Computed properties of Zn3AlGaO6 (Pm)

This crystal was modelled from Zn3Ga2O6 (R3m; itself made from Zn3In2O6 by substitution) by replacing 50% of the Ga by Al in an ordered pattern.

Structure relaxed by PBE in the program VASP. Also run on that structure: the hybrid HSE06 (VASP). Relaxed separately: the machine-learned potential SevenNet-l3i5.

Computing times, on virtual CPUs of a shared server
Method | k-points | One run
PBE (VASP) | 6×4×2 | 3.2 min on 4 CPUs
mBJ (VASP) | 6×4×2 | 2.5 min on 16 CPUs
HSE06 (VASP) | 4×2×1 | 5.3 min on 12 CPUs
SevenNet-l3i5 | n/a | 1.8 s on 1 CPU
One run is the wall time to compute the 22-atom cell from scratch, at fixed geometry with those k-points, plus any analysis of its bands, orbitals and charges, which differs between methods.

Property | Method and value
Band gap (eV) | PBE gives 1.23, HSE06 gives 2.94
Formation energy (eV/atom) | PBE gives −1.833, SevenNet-l3i5 gives −1.839
Volume per atom (Å³) | PBE gives 11.23, SevenNet-l3i5 gives 11.23
Bulk modulus (GPa) | SevenNet-l3i5 gives 161
Harmonic-mean electron mass (m_e) | PBE gives 0.224

In PBE the gap is direct in this ordered cell; the valence edge is mainly O p and Zn d; the conduction edge is mainly O s and Zn s.

At 0 K, SevenNet-l3i5 finds no imaginary vibration in a supercell of 44 atoms.

The crystal is monoclinic (Pm). Its primitive cell in POSCAR format:
Zn3AlGaO6
1.0
1.5945 -2.7618 0
-4.7905 -2.7658 -0.0003
1.5962 0.9216 -14.006
O Zn Al Ga
12 6 2 2
Direct
0.5 0.5903 0.2678
0 0.0867 0.2645
0 0.9135 0.7429
0.5 0.4162 0.7443
0 0.7915 0.4073
0.5 0.3126 0.4076
0.5 0.6836 0.5467
0 0.1828 0.5518
0 0.7006 0.0714
0.5 0.1808 0.0722
0.5 0.824 0.9378
0 0.3013 0.9378
0 0.7365 0.2147
0.5 0.24 0.2146
0.5 0.7669 0.796
0 0.2634 0.7946
0 0.8638 0.6008
0.5 0.3709 0.6015
0 0.0021 0.0051
0.5 0.6368 0.4076
0.5 0.5013 0.0047
0 0.1343 0.4081